CdGe2Br6 (C2/m)

This crystal was derived from MgGe2I6 (C2/m) by replacing Mg by Cd, then replacing I by Br.

How was it computed?
Structure relaxed by r2SCAN+rVV10 in our DFT code. Also run on that structure: the hybrid HSE06 (our DFT code). Relaxed separately: rVV10 (our DFT code).

Computing times, on virtual CPUs of a shared AMD EPYC server
Method | k-points | One run
r2SCAN+rVV10 (our DFT code) | 6×3×6 | 56 s on 1 CPU
r2SCAN+rVV10 (VASP) | 6×3×6 | not given
rVV10 (our DFT code) | 6×3×6 | 52 s on 1 CPU
r2SCAN+rVV10+SOC (our DFT code) | 6×3×6 | 52 s on 2 CPUs
SCAN+rVV10 (VASP) | 6×3×6 | not given
HSE06 (our DFT code) | 3×2×3 | 47 s on 1 CPU
DD-RSH-CAM+SOC (our DFT code) | 3×2×3 | 3.5 min on 2 CPUs
One run is the wall time to compute the 9-atom cell from scratch, at fixed geometry with those k-points, plus any analysis of its bands, orbitals and charges, which differs between methods. One run of DD-RSH-CAM+SOC (our DFT code) leaves out the run for its permittivity.

The formation energy's elemental references include the Br2 molecule.

What does the calculation predict?
Property | Method and value
Band gap (eV) | r2SCAN+rVV10 gives 2.77, HSE06 gives 3.29, rVV10 gives 2.38
Formation energy (eV/atom) | r2SCAN+rVV10 gives −0.919, rVV10 gives −0.960
Volume per atom (Å³) | r2SCAN+rVV10 gives 29.09, rVV10 gives 29.92
Bulk modulus (GPa) | rVV10 gives 21
Harmonic-mean electron mass (m_e) | r2SCAN+rVV10 gives 0.494
Harmonic-mean hole mass (m_e) | r2SCAN+rVV10 gives 1.45, rVV10 gives 1.05

In r2SCAN+rVV10 the gap is indirect; the valence edge is mainly Br p and Ge s; the conduction edge is mainly Ge p.

What is known of its stability?
At 0 K, r2SCAN+rVV10 finds a vibration that is very soft or unstable, though rVV10 finds no imaginary vibration at the zone centre.

Where are the atoms?
data_CdGe2Br6
_symmetry_space_group_name_H-M 'C2/m'
_symmetry_Int_Tables_number 12
_cell_length_a 17.113
_cell_length_b 3.987
_cell_length_c 7.833
_cell_angle_alpha 90
_cell_angle_beta 101.6
_cell_angle_gamma 90
loop_
_atom_site_label
_atom_site_fract_x
_atom_site_fract_y
_atom_site_fract_z
Cd1 0 0 0
Ge1 0.3327 0 0.6663
Br1 0.1663 0 0.0802
Br2 0.1649 0 0.5857
Br3 0.4996 0 0.2477